MnFe2Ge3 (Cmmm)

The starting structure is a calculated one from the Open Quantum Materials Database.

How was it computed?
The geometry is from r2SCAN (our DFT code, 500 eV cutoff) under symmetry constraints. Single-point runs followed with PBEsol+SOC (VASP). Values from the hybrid HSE06 (our DFT code) and PBEsol (our DFT code) follow a separate relaxation.

Computing times, on virtual CPUs of a shared AMD EPYC server
Method | k-points | One run
r2SCAN (our DFT code) | 9×9×9 | 2.2 min on 1 CPU
PBEsol (our DFT code) | 9×9×9 | 76 s on 1 CPU
PBEsol+SOC (VASP) | 9×9×9 | not given
r2SCAN+rVV10 (our DFT code) | 9×9×9 | 1.8 min on 1 CPU
HSE06 (our DFT code) | 7×7×7 | 62 s on 8 CPUs
PBEsol+DMFT (w2dynamics) | 8×8×8 | not given
One run is the wall time to compute the 6-atom cell from scratch, at fixed geometry with those k-points, plus any analysis of its bands, orbitals and charges, which differs between methods. DMFT's k-points and times are for primitive cells, which can have fewer atoms, and one run covers its bands and all the iterations of its loop.

r2SCAN tends to overstate a metal's moments. The formation energy's elemental references include antiferromagnetic fcc Mn. HSE06 tends to make a metal's bands too wide and its moments too large, so a GGA is often nearer to measurement. The density of states is a broadened average over interpolated bands, and can be 20% or more from the value at the Fermi level itself. Bulk MnFe2Ge3 was computed with parallel spins. At its relaxed geometry under PBEsol, the lower of two antiparallel starts ends within 15 meV per magnetic atom, so the true order is left open. That test may not hold for r2SCAN, which finds much larger moments.

Where are the atoms?
The crystal is orthorhombic (Cmmm). Its primitive cell in fractional coordinates:
a, b, c = 5.004, 5.004, 4.102 Å; α, β, γ = 90°, 90°, 120.23°
Mn 0 0 0
Fe 0 0.5 0
Fe 0.5 0 0
Ge 0.5 0.5 0
Ge 0.831 0.169 0.5
Ge 0.169 0.831 0.5

What does the calculation predict?
Property | Method and value
Formation energy (eV/atom) | r2SCAN gives −0.043, PBEsol gives −0.204
Spin moment per atom (μB) | r2SCAN gives 1.06, HSE06 gives 1.42, PBEsol gives 0.77, PBEsol+SOC gives 0.81
Volume per atom (Å³) | r2SCAN gives 14.79, PBEsol gives 14.03
Bulk modulus (GPa) | r2SCAN gives 115, PBEsol gives 164
Density of states at E_F (states/eV per atom) | r2SCAN gives 0.51, HSE06 gives 0.30, PBEsol gives 0.63, PBEsol+SOC gives 0.66
Shear modulus (GPa) | r2SCAN gives 72, PBEsol gives 89

It has no band gap in r2SCAN, and the states at the Fermi level are mainly Fe d and Mn d. It has none in HSE06 either. Dynamical mean-field theory (PBEsol+DMFT in w2dynamics; U = 6.6 eV and J = 0.82 eV on Fe d; U = 6 eV and J = 0.76 eV on Mn d) describes the paramagnet at 600 K. Such results depend on U and J. The paramagnet is a bad metal, in which d electrons of Mn scatter too strongly to form quasiparticles, so it has no mass enhancement. It has unscreened d moments of up to 2.3 μB.

What is known of its stability?
At 0 K, PBEsol finds no imaginary vibration at the zone centre.